Relaxed structures: Ni2In3

Biaxial strain was applied to Ni2In3 in the (11-20) plane. Positive strain is tensile. The atoms and the rest of the lattice relaxed, so that the only stress is the imposed one.

Ni2In3 (P-3m1), +0.5% biaxial strain in the (11-20) plane, relaxed in PBEsol (GPAW):
{"group": "C2/m", "cell": {"a": 7.561, "b": 4.324, "c": 5.304, "beta": 90.0}, "sites": [["In", "2a", 0, 0, 0], ["In", "4i", 0.1659, 0.5, 0.3537], ["Ni", "4i", 0.1675, 0.5, 0.8588]]}

Ni2In3 (P-3m1), +1% biaxial strain in the (11-20) plane, relaxed in PBEsol (GPAW):
{"group": "C2/m", "cell": {"a": 7.598, "b": 4.305, "c": 5.33, "beta": 90.0}, "sites": [["In", "2a", 0, 0, 0], ["In", "4i", 0.1651, 0.5, 0.3535], ["Ni", "4i", 0.1683, 0.5, 0.8588]]}

Ni2In3 (P-3m1), +1.5% biaxial strain in the (11-20) plane, relaxed in PBEsol (GPAW):
{"group": "C2/m", "cell": {"a": 7.636, "b": 4.286, "c": 5.356, "beta": 90.0}, "sites": [["In", "2a", 0, 0, 0], ["In", "4i", 0.1644, 0.5, 0.3534], ["Ni", "4i", 0.1692, 0.5, 0.8589]]}

Ni2In3 (P-3m1), +1.5% biaxial strain in the (11-20) plane, other dimensions held, relaxed in PBEsol (GPAW):
{"group": "C2/m", "cell": {"a": 7.636, "b": 4.343, "c": 5.356, "beta": 90.0}, "sites": [["In", "2a", 0, 0, 0], ["In", "4i", 0.1655, 0.5, 0.3533], ["Ni", "4i", 0.168, 0.5, 0.8594]]}
